Relaxed structures: TaH2

The outermost plane of H on both faces of a (111) film of TaH2 was replaced by N, O or Cl. The film has 12 atoms in its cell. They relaxed, at the in-plane lattice that an earlier step gave it.

A (111) film of TaH2, about 10 Å thick, relaxed in PBEsol (our DFT code):
12
Lattice="3.1763 0 0 -1.5882 2.7508 0 0 0 22.0818" pbc="T T F"
H 0 0 6.367
Ta 0 1.834 7.2
H 1.588 0.917 7.771
H 0 1.834 9.072
Ta 1.588 0.917 9.735
H 0 0 10.389
H 1.588 0.917 11.693
Ta 0 0 12.347
H 0 1.834 13.009
H 0 0 14.31
Ta 0 1.834 14.881
H 1.588 0.917 15.715

A (111) film of TaH2, about 10 Å thick, relaxed in r2SCAN (our DFT code):
12
Lattice="3.1763 0 0 -1.5882 2.7508 0 0 0 22.0818" pbc="T T F"
H 0 0 6.34
Ta 0 1.834 7.171
H 1.588 0.917 7.76
H 0 1.834 9.045
Ta 1.588 0.917 9.724
H 0 0 10.389
H 1.588 0.917 11.693
Ta 0 0 12.357
H 0 1.834 13.036
H 0 0 14.322
Ta 0 1.834 14.911
H 1.588 0.917 15.742

A (111) film of TaH2, about 10 Å thick, relaxed in MS-B86bl (VASP):
12
Lattice="3.1763 0 0 -1.5882 2.7508 0 0 0 22.0818" pbc="T T F"
H 0 0 6.332
Ta 0 1.834 7.186
H 1.588 0.917 7.763
H 0 1.834 9.054
Ta 1.588 0.917 9.726
H 0 0 10.389
H 1.588 0.917 11.692
Ta 0 0 12.356
H 0 1.834 13.028
H 0 0 14.319
Ta 0 1.834 14.896
H 1.588 0.917 15.75

A (111) film of TaH2, about 10 Å thick, with N for the outermost H, relaxed in PBEsol (our DFT code):
12
Lattice="3.1763 0 0 -1.5882 2.7508 0 0 0 22.3448" pbc="T T F"
N 0 0 6.369
Ta 0 1.834 7.211
H 1.588 0.917 8.016
H 0 1.834 9.238
Ta 1.588 0.917 9.863
H 0 0 10.53
H 1.588 0.917 11.814
Ta 0 0 12.482
H 0 1.834 13.106
H 0 0 14.329
Ta 0 1.834 15.134
N 1.588 0.917 15.976

A (111) film of TaH2, about 10 Å thick, with N for the outermost H, relaxed in r2SCAN (our DFT code):
12
Lattice="3.1763 0 0 -1.5882 2.7508 0 0 0 22.3448" pbc="T T F"
N 0 0 6.338
Ta 0 1.834 7.178
H 1.588 0.917 7.994
H 0 1.834 9.218
Ta 1.588 0.917 9.838
H 0 0 10.537
H 1.588 0.917 11.808
Ta 0 0 12.507
H 0 1.834 13.127
H 0 0 14.351
Ta 0 1.834 15.167
N 1.588 0.917 16.007

A (111) film of TaH2, about 10 Å thick, with N for the outermost H, relaxed in MS-B86bl (VASP):
12
Lattice="3.1763 0 0 -1.5882 2.7508 0 0 0 22.3448" pbc="T T F"
N 0 0 6.324
Ta 0 1.834 7.189
H 1.588 0.917 8.001
H 0 1.834 9.225
Ta 1.588 0.917 9.85
H 0 0 10.533
H 1.588 0.917 11.812
Ta 0 0 12.495
H 0 1.834 13.12
H 0 0 14.344
Ta 0 1.834 15.156
N 1.588 0.917 16.021

A (111) film of TaH2, about 10 Å thick, with O for the outermost H, relaxed in PBEsol (our DFT code):
12
Lattice="3.1763 0 0 -1.5882 2.7508 0 0 0 22.3448" pbc="T T F"
O 0 0 6.228
Ta 0 1.834 7.24
H 1.588 0.917 7.91
H 0 1.834 9.189
Ta 1.588 0.917 9.872
H 0 0 10.533
H 1.588 0.917 11.812
Ta 0 0 12.473
H 0 1.834 13.155
H 0 0 14.435
Ta 0 1.834 15.105
O 1.588 0.917 16.117

A (111) film of TaH2, about 10 Å thick, with O for the outermost H, relaxed in r2SCAN (our DFT code):
12
Lattice="3.1763 0 0 -1.5882 2.7508 0 0 0 22.3448" pbc="T T F"
O 0 0 6.204
Ta 0 1.834 7.217
H 1.588 0.917 7.879
H 0 1.834 9.163
Ta 1.588 0.917 9.86
H 0 0 10.538
H 1.588 0.917 11.807
Ta 0 0 12.484
H 0 1.834 13.181
H 0 0 14.465
Ta 0 1.834 15.128
O 1.588 0.917 16.141

A (111) film of TaH2, about 10 Å thick, with O for the outermost H, relaxed in MS-B86bl (VASP):
12
Lattice="3.1763 0 0 -1.5882 2.7508 0 0 0 22.3448" pbc="T T F"
O 0 0 6.183
Ta 0 1.834 7.219
H 1.588 0.917 7.886
H 0 1.834 9.167
Ta 1.588 0.917 9.869
H 0 0 10.536
H 1.588 0.917 11.809
Ta 0 0 12.475
H 0 1.834 13.178
H 0 0 14.459
Ta 0 1.834 15.126
O 1.588 0.917 16.161

A (111) film of TaH2, about 10 Å thick, with Cl for the outermost H, relaxed in PBEsol (our DFT code):
12
Lattice="3.1763 0 0 -1.5882 2.7508 0 0 0 22.3448" pbc="T T F"
Cl 0 0 5.498
Ta 0 1.834 7.248
H 1.588 0.917 7.938
H 0 1.834 9.211
Ta 1.588 0.917 9.917
H 0 0 10.508
H 1.588 0.917 11.836
Ta 0 0 12.428
H 0 1.834 13.134
H 0 0 14.407
Ta 0 1.834 15.097
Cl 1.588 0.917 16.847

A (111) film of TaH2, about 10 Å thick, with Cl for the outermost H, relaxed in r2SCAN (our DFT code):
12
Lattice="3.1763 0 0 -1.5882 2.7508 0 0 0 22.3448" pbc="T T F"
Cl 0 0 5.428
Ta 0 1.834 7.207
H 1.588 0.917 7.917
H 0 1.834 9.191
Ta 1.588 0.917 9.917
H 0 0 10.508
H 1.588 0.917 11.837
Ta 0 0 12.428
H 0 1.834 13.154
H 0 0 14.428
Ta 0 1.834 15.138
Cl 1.588 0.917 16.917

A (111) film of TaH2, about 10 Å thick, with Cl for the outermost H, relaxed in MS-B86bl (VASP):
12
Lattice="3.1763 0 0 -1.5882 2.7508 0 0 0 22.3448" pbc="T T F"
Cl 0 0 5.437
Ta 0 1.834 7.226
H 1.588 0.917 7.93
H 0 1.834 9.2
Ta 1.588 0.917 9.918
H 0 0 10.508
H 1.588 0.917 11.837
Ta 0 0 12.427
H 0 1.834 13.145
H 0 0 14.415
Ta 0 1.834 15.119
Cl 1.588 0.917 16.908
